Relaxed structures: LiInO2

A uniaxial stress strained LiInO2 along [001]. Positive strain is tensile. The atoms and the rest of the lattice relaxed, so that the only stress is the imposed one.

LiInO2 (I41/amd), -2% uniaxial strain along [001], relaxed in PBEsol:
{"group": "I4_1/amd", "origin": 2, "cell": {"a": 4.353, "c": 9.099}, "sites": [["In", "4b", 0, 0.25, 0.375], ["Li", "4a", 0, 0.25, 0.875], ["O", "8e", 0, 0.25, 0.1372]]}

LiInO2 (I41/amd), -1% uniaxial strain along [001], relaxed in PBEsol:
{"group": "I4_1/amd", "origin": 2, "cell": {"a": 4.343, "c": 9.192}, "sites": [["In", "4b", 0, 0.25, 0.375], ["Li", "4a", 0, 0.25, 0.875], ["O", "8e", 0, 0.25, 0.1389]]}

LiInO2 (I41/amd), +1% uniaxial strain along [001], relaxed in PBEsol:
{"group": "I4_1/amd", "origin": 2, "cell": {"a": 4.325, "c": 9.377}, "sites": [["In", "4b", 0, 0.25, 0.375], ["Li", "4a", 0, 0.25, 0.875], ["O", "8e", 0, 0.25, 0.1422]]}

LiInO2 (I41/amd), +2% uniaxial strain along [001], relaxed in PBEsol:
{"group": "I4_1/amd", "origin": 2, "cell": {"a": 4.316, "c": 9.47}, "sites": [["In", "4b", 0, 0.25, 0.375], ["Li", "4a", 0, 0.25, 0.875], ["O", "8e", 0, 0.25, 0.1439]]}

LiInO2 (I41/amd), +2% uniaxial strain along [001], other dimensions held, relaxed in PBEsol:
{"group": "I4_1/amd", "origin": 2, "cell": {"a": 4.334, "c": 9.47}, "sites": [["In", "4b", 0, 0.25, 0.375], ["Li", "4a", 0, 0.25, 0.875], ["O", "8e", 0, 0.25, 0.1442]]}
